Mn3GeO4 (Cm)

This crystal was derived from Sn3GeO4 (Cm; itself made from SnO by substitution) by replacing Sn by Mn.

Method
VASP relaxed the cell in rev-vdW-DF2, with PBE PAW potentials (O, Mn_pv, Ge_d), a 520 eV cutoff, Gaussian smearing of 0.1 eV.

Computing times, on virtual CPUs of a shared server
Method | k-points | One run
rev-vdW-DF2 (VASP) | 12×12×4 | 3.6 min on 8 CPUs
One run is the wall time to compute the 8-atom cell from scratch, at fixed geometry with those k-points, plus any analysis of its bands, orbitals and charges, which differs between methods.

An atom moved by 1.2 Å as the cell relaxed, so its bonds may not be those that it was built with. The cell's proportions changed by 26% as it relaxed. A machine-learned potential finds that this structure, once disturbed, distorts and gains at least 6 meV per atom. The density of states is a broadened average over interpolated bands, and can be 20% or more from the value at the Fermi level itself. rev-vdW-DF2 often misses the gap of magnetic compounds like this one. The formation energy's elemental references include antiferromagnetic fcc Mn. The spins were started parallel, and another order may lie lower.

Structure
{"space_group": "Cm (No. 8)", "abc_angstrom": [4.276, 4.114, 10.628], "angles": [90, 99.37, 90], "sites": [["O", "2a", 0.4218, 0, 0.9858], ["O", "2a", 0.259, 0, 0.5461], ["O", "2a", 0.0117, 0, 0.1978], ["O", "2a", 0.8353, 0, 0.7711], ["Ge", "2a", 0.624, 0, 0.4669], ["Mn", "2a", 0.9224, 0, 0.9851], ["Mn", "2a", 0.5172, 0, 0.2128], ["Mn", "2a", 0.3256, 0, 0.7513]]}

Properties
Property | rev-vdW-DF2
Formation energy (eV/atom) | −1.245
Spin moment per atom (μB) | 1.64
Volume per atom (Å³) | 11.53
Density of states at E_F (states/eV per atom) | 0.47

It has no band gap in rev-vdW-DF2, and the states at the Fermi level are mainly Mn d.